Relaxed structures: U3Pt3Sn4

The amount of Au in U3Pt3Sn4 was varied, by putting it in place of one Pt atom in cells of 40 and 20 atoms. In each cell the atoms and the lattice relaxed.

U3Pt3Sn4 (I-43d), spin-polarized, not the ground state, relaxed in PBEsol+D3(BJ) (our DFT code):
{"group": "I-43d", "cell": {"a": 9.447}, "sites": [["Pt", "12b", 0, 0.25, 0.875], ["Sn", "16c", 0.0926, 0.0926, 0.0926], ["U", "12a", 0, 0.25, 0.375]]}

U3Pt3Sn4 (I-43d), spin-polarized, not the ground state, relaxed in r2SCAN (our DFT code) (doubtful):
{"group": "I-43d", "cell": {"a": 9.798}, "sites": [["Pt", "12b", 0, 0.25, 0.875], ["Sn", "16c", 0.086, 0.086, 0.086], ["U", "12a", 0, 0.25, 0.375]]}

U3Pt3Sn4 (I-43d), spin-polarized, not the ground state, relaxed in HSE06 (our DFT code) (doubtful):
{"group": "I-43d", "cell": {"a": 9.764}, "sites": [["Pt", "12b", 0, 0.25, 0.875], ["Sn", "16c", 0.084, 0.084, 0.084], ["U", "12a", 0, 0.25, 0.375]]}

Au substituting for Pt in U3Pt3Sn4 (I-43d), 8.33% Au, spin-polarized, not the ground state, relaxed in PBEsol (VASP):
{"group": "P-4", "cell": {"a": 9.567, "c": 9.549}, "sites": [["Au", "1b", 0, 0, 0.5], ["Pt", "1c", 0.5, 0.5, 0], ["Pt", "2g", 0, 0.5, 0.751], ["Pt", "4h", 0.1255, 0.2501, 0.1239], ["Pt", "4h", 0.2507, 0.6245, 0.3758], ["Sn", "4h", 0.0922, 0.658, 0.9681], ["Sn", "4h", 0.0927, 0.84, 0.2815], ["Sn", "4h", 0.1579, 0.4073, 0.5334], ["Sn", "4h", 0.3411, 0.4097, 0.2156], ["U", "1a", 0, 0, 0], ["U", "1d", 0.5, 0.5, 0.5], ["U", "2g", 0, 0.5, 0.2508], ["U", "4h", 0.1276, 0.7451, 0.6283], ["U", "4h", 0.25, 0.3757, 0.8747]]}
